NaAgF2 (C2/m)

The starting structure is a calculated one, made by putting other elements into a structure from the Materials Project or the Crystallography Open Database and relaxing it with the learned potential PET-OMat.

How was it computed?
The DFT code relaxed the cell in HSE06, with the DFT code's soft PAW datasets, plane waves to 420 eV, Gaussian smearing of 0.02 eV. A copy was also relaxed with r2SCAN, the machine-learned potential SevenNet-l3i5 and r2SCAN+D4.

Computing times, on virtual CPUs of a shared Intel Xeon server
Method | k-points | One run
HSE06 | 10×10×4 | 86 s on 2 CPUs
r2SCAN | 10×10×4 | 62 s on 1 CPU
r2SCAN+D4 | 10×10×4 | 32 s on 1 CPU
HSEsol | 6×6×3 | 49 s on 1 CPU
SevenNet-l3i5 | n/a | under 1 s on 1 CPU
One run is the wall time to compute the 4-atom cell from scratch, at fixed geometry with those k-points, plus any analysis of its bands, orbitals and charges, which differs between methods.

The relaxed crystal lies within 0.1 Å of the higher symmetry R-3m. In a test of crystals so near a higher symmetry, about one in twenty had stopped over 1 meV per atom short of its minimum.

What does the calculation predict?
Property | Method and value
Band gap (eV) | HSE06 gives 3.67, r2SCAN gives 2.44, r2SCAN+D4 gives 2.43
Formation energy (eV/atom) | HSE06 gives −1.935, r2SCAN gives −2.034, SevenNet-l3i5 gives −1.901, r2SCAN+D4 gives −2.033
Volume per atom (Å³) | HSE06 gives 16.08, r2SCAN gives 14.96, SevenNet-l3i5 gives 16.24, r2SCAN+D4 gives 14.74
Bulk modulus (GPa) | SevenNet-l3i5 gives 37
Harmonic-mean electron mass (m_e) | r2SCAN gives 0.982, r2SCAN+D4 gives 0.981
Shear modulus (GPa) | SevenNet-l3i5 gives 8
Debye temperature from elasticity (K) | SevenNet-l3i5 gives 176
Highest TO phonon at Γ (cm⁻¹) | SevenNet-l3i5 gives 420

In HSE06 the gap is indirect.

What is known of its stability?
At 0 K, PBEsol in a DFT program finds no imaginary vibration at the zone centre.

Where are the atoms?
The crystal is monoclinic, C2/m (No. 12), with a = 5.835 Å, b = 3.369 Å, c = 6.822 Å, β = 106.4°. Its sites are F 4i (0.395, 0, 0.187); Na 2a (0, 0, 0); Ag 2d (0, 1/2, 1/2). Na has 6 F at 2.30 Å.